Relaxed structures: Ba2RhPd

A uniaxial stress strained Ba2RhPd along [1-100]. Positive strain is tensile. The atoms and the rest of the lattice relaxed, so that the only stress is the imposed one.

Ba2RhPd (R3m), relaxed in r2SCAN (our DFT code):
{"group": "R3m", "cell": {"a": 4.493, "c": 26.099}, "sites": [["Ba", "3a", 0, 0, 0.8423], ["Ba", "3a", 0, 0, 0.9972], ["Pd", "3a", 0, 0, 0.5865], ["Rh", "3a", 0, 0, 0.253]]}

Ba2RhPd (R3m), relaxed in PBEsol (our DFT code):
{"group": "R3m", "cell": {"a": 4.441, "c": 25.097}, "sites": [["Ba", "3a", 0, 0, 0.0009], ["Ba", "3a", 0, 0, 0.1596], ["Pd", "3a", 0, 0, 0.4135], ["Rh", "3a", 0, 0, 0.747]]}

Ba2RhPd (R3m), relaxed in r2SCAN+rVV10 (our DFT code):
{"group": "R3m", "cell": {"a": 4.467, "c": 25.572}, "sites": [["Ba", "3a", 0, 0, 0.0013], ["Ba", "3a", 0, 0, 0.1592], ["Pd", "3a", 0, 0, 0.4135], ["Rh", "3a", 0, 0, 0.747]]}

Ba2RhPd (R3m), relaxed in SCAN+rVV10 (VASP):
{"group": "R3m", "cell": {"a": 4.452, "c": 25.591}, "sites": [["Ba", "3a", 0, 0, 0.0014], ["Ba", "3a", 0, 0, 0.159], ["Pd", "3a", 0, 0, 0.4135], ["Rh", "3a", 0, 0, 0.7471]]}

Ba2RhPd (R3m), relaxed in HSE06 (our DFT code):
{"group": "R3m", "cell": {"a": 4.509, "c": 26.0}, "sites": [["Ba", "3a", 0, 0, 0.0034], ["Ba", "3a", 0, 0, 0.1571], ["Pd", "3a", 0, 0, 0.4135], ["Rh", "3a", 0, 0, 0.747]]}

Ba2RhPd (R3m), relaxed in HISS+SOC (our DFT code):
{"group": "R3m", "cell": {"a": 4.526, "c": 25.908}, "sites": [["Ba", "3a", 0, 0, 0.8431], ["Ba", "3a", 0, 0, 0.9964], ["Pd", "3a", 0, 0, 0.5865], ["Rh", "3a", 0, 0, 0.253]]}

Ba2RhPd (R3m), +0.75% uniaxial strain along [1-100], relaxed in r2SCAN (our DFT code):
{"group": "Cm", "cell": {"a": 7.841, "b": 4.475, "c": 9.069, "beta": 106.55}, "sites": [["Ba", "2a", 0.0043, 0, 0.0085], ["Ba", "2a", 0.1573, 0, 0.473], ["Pd", "2a", 0.4134, 0, 0.2406], ["Rh", "2a", 0.246, 0.5, 0.2409]]}

Ba2RhPd (R3m), +0.75% uniaxial strain along [1-100], relaxed in PBEsol (our DFT code):
{"group": "Cm", "cell": {"a": 7.749, "b": 4.422, "c": 8.741, "beta": 107.0}, "sites": [["Ba", "2a", 0.0024, 0, 0.0028], ["Ba", "2a", 0.1593, 0, 0.4787], ["Pd", "2a", 0.4134, 0, 0.2406], ["Rh", "2a", 0.2459, 0.5, 0.241]]}

Ba2RhPd (R3m), +0.75% uniaxial strain along [1-100], relaxed in r2SCAN+rVV10 (our DFT code):
{"group": "Cm", "cell": {"a": 7.795, "b": 4.448, "c": 8.892, "beta": 106.67}, "sites": [["Ba", "2a", 0.0033, 0, 0.004], ["Ba", "2a", 0.1582, 0, 0.4775], ["Pd", "2a", 0.4134, 0, 0.2406], ["Rh", "2a", 0.246, 0.5, 0.241]]}

Ba2RhPd (R3m), +0.75% uniaxial strain along [1-100], relaxed in HISS+SOC (our DFT code):
{"group": "Cm", "cell": {"a": 7.898, "b": 4.506, "c": 9.015, "beta": 106.8}, "sites": [["Ba", "2a", 0.005, 0, 0.0109], ["Ba", "2a", 0.1567, 0, 0.4706], ["Pd", "2a", 0.4134, 0, 0.2406], ["Rh", "2a", 0.2459, 0.5, 0.2409]]}

Ba2RhPd (R3m), +1.5% uniaxial strain along [1-100], relaxed in r2SCAN (our DFT code):
{"group": "Cm", "cell": {"a": 7.899, "b": 4.457, "c": 9.062, "beta": 106.52}, "sites": [["Ba", "2a", 0.0057, 0, 0.0087], ["Ba", "2a", 0.157, 0, 0.4728], ["Pd", "2a", 0.4133, 0, 0.2406], ["Rh", "2a", 0.245, 0.5, 0.2409]]}

Ba2RhPd (R3m), +1.5% uniaxial strain along [1-100], relaxed in PBEsol (our DFT code):
{"group": "Cm", "cell": {"a": 7.807, "b": 4.403, "c": 8.728, "beta": 106.93}, "sites": [["Ba", "2a", 0.004, 0, 0.0029], ["Ba", "2a", 0.1588, 0, 0.4786], ["Pd", "2a", 0.4133, 0, 0.2406], ["Rh", "2a", 0.2448, 0.5, 0.241]]}

Ba2RhPd (R3m), +1.5% uniaxial strain along [1-100], relaxed in r2SCAN+rVV10 (our DFT code):
{"group": "Cm", "cell": {"a": 7.853, "b": 4.429, "c": 8.881, "beta": 106.58}, "sites": [["Ba", "2a", 0.005, 0, 0.0042], ["Ba", "2a", 0.1576, 0, 0.4773], ["Pd", "2a", 0.4133, 0, 0.2406], ["Rh", "2a", 0.245, 0.5, 0.241]]}

Ba2RhPd (R3m), +1.5% uniaxial strain along [1-100], relaxed in HISS+SOC (our DFT code):
{"group": "Cm", "cell": {"a": 7.956, "b": 4.486, "c": 9.009, "beta": 106.77}, "sites": [["Ba", "2a", 0.0064, 0, 0.011], ["Ba", "2a", 0.1565, 0, 0.4704], ["Pd", "2a", 0.4132, 0, 0.2406], ["Rh", "2a", 0.2449, 0.5, 0.2409]]}

Ba2RhPd (R3m), +2.25% uniaxial strain along [1-100], relaxed in r2SCAN (our DFT code):
{"group": "Cm", "cell": {"a": 7.958, "b": 4.439, "c": 9.055, "beta": 106.5}, "sites": [["Ba", "2a", 0.007, 0, 0.0088], ["Ba", "2a", 0.1568, 0, 0.4726], ["Pd", "2a", 0.4131, 0, 0.2406], ["Rh", "2a", 0.2441, 0.5, 0.2409]]}

Ba2RhPd (R3m), +2.25% uniaxial strain along [1-100], relaxed in PBEsol (our DFT code):
{"group": "Cm", "cell": {"a": 7.864, "b": 4.384, "c": 8.715, "beta": 106.88}, "sites": [["Ba", "2a", 0.0056, 0, 0.0029], ["Ba", "2a", 0.1585, 0, 0.4785], ["Pd", "2a", 0.4132, 0, 0.2405], ["Rh", "2a", 0.2438, 0.5, 0.241]]}

Ba2RhPd (R3m), +2.25% uniaxial strain along [1-100], relaxed in r2SCAN+rVV10 (our DFT code):
{"group": "Cm", "cell": {"a": 7.911, "b": 4.412, "c": 8.874, "beta": 106.58}, "sites": [["Ba", "2a", 0.0063, 0, 0.0043], ["Ba", "2a", 0.1574, 0, 0.4772], ["Pd", "2a", 0.4132, 0, 0.2406], ["Rh", "2a", 0.2441, 0.5, 0.241]]}

Ba2RhPd (R3m), +2.25% uniaxial strain along [1-100], relaxed in SCAN+rVV10 (VASP):
{"group": "Cm", "cell": {"a": 7.884, "b": 4.402, "c": 8.88, "beta": 106.15}, "sites": [["Ba", "2a", 0.0084, 0, 0.0054], ["Ba", "2a", 0.1548, 0, 0.4761], ["Pd", "2a", 0.4133, 0, 0.2406], ["Rh", "2a", 0.2444, 0.5, 0.2409]]}

Ba2RhPd (R3m), +2.25% uniaxial strain along [1-100], relaxed in HSE06 (our DFT code):
{"group": "Cm", "cell": {"a": 7.986, "b": 4.452, "c": 9.028, "beta": 106.64}, "sites": [["Ba", "2a", 0.0077, 0, 0.0106], ["Ba", "2a", 0.1566, 0, 0.4709], ["Pd", "2a", 0.4129, 0, 0.2406], ["Rh", "2a", 0.2438, 0.5, 0.2409]]}

Ba2RhPd (R3m), +2.25% uniaxial strain along [1-100], relaxed in HISS+SOC (our DFT code):
{"group": "Cm", "cell": {"a": 8.015, "b": 4.468, "c": 9.002, "beta": 106.74}, "sites": [["Ba", "2a", 0.0077, 0, 0.0112], ["Ba", "2a", 0.1562, 0, 0.4703], ["Pd", "2a", 0.4131, 0, 0.2406], ["Rh", "2a", 0.244, 0.5, 0.2409]]}

Ba2RhPd (R3m), +2.25% uniaxial strain along [1-100], other dimensions held, relaxed in r2SCAN (our DFT code):
{"group": "Cm", "cell": {"a": 7.958, "b": 4.493, "c": 9.095, "beta": 106.96}, "sites": [["Ba", "2a", 0.0047, 0, 0.0103], ["Ba", "2a", 0.1579, 0, 0.4711], ["Pd", "2a", 0.4132, 0, 0.2406], ["Rh", "2a", 0.2451, 0.5, 0.2409]]}

Ba2RhPd (R3m), +2.25% uniaxial strain along [1-100], other dimensions held, relaxed in PBEsol (our DFT code):
{"group": "Cm", "cell": {"a": 7.864, "b": 4.441, "c": 8.766, "beta": 107.4}, "sites": [["Ba", "2a", 0.003, 0, 0.0048], ["Ba", "2a", 0.1598, 0, 0.4767], ["Pd", "2a", 0.4133, 0, 0.2406], ["Rh", "2a", 0.2449, 0.5, 0.241]]}

Ba2RhPd (R3m), +2.25% uniaxial strain along [1-100], other dimensions held, relaxed in r2SCAN+rVV10 (our DFT code):
{"group": "Cm", "cell": {"a": 7.911, "b": 4.467, "c": 8.923, "beta": 107.19}, "sites": [["Ba", "2a", 0.0032, 0, 0.0058], ["Ba", "2a", 0.1594, 0, 0.4756], ["Pd", "2a", 0.4133, 0, 0.2406], ["Rh", "2a", 0.2451, 0.5, 0.241]]}

Ba2RhPd (R3m), +2.25% uniaxial strain along [1-100], other dimensions held, relaxed in HISS+SOC (our DFT code):
{"group": "Cm", "cell": {"a": 8.015, "b": 4.526, "c": 9.04, "beta": 107.19}, "sites": [["Ba", "2a", 0.0056, 0, 0.0127], ["Ba", "2a", 0.1572, 0, 0.4688], ["Pd", "2a", 0.4132, 0, 0.2406], ["Rh", "2a", 0.245, 0.5, 0.2409]]}
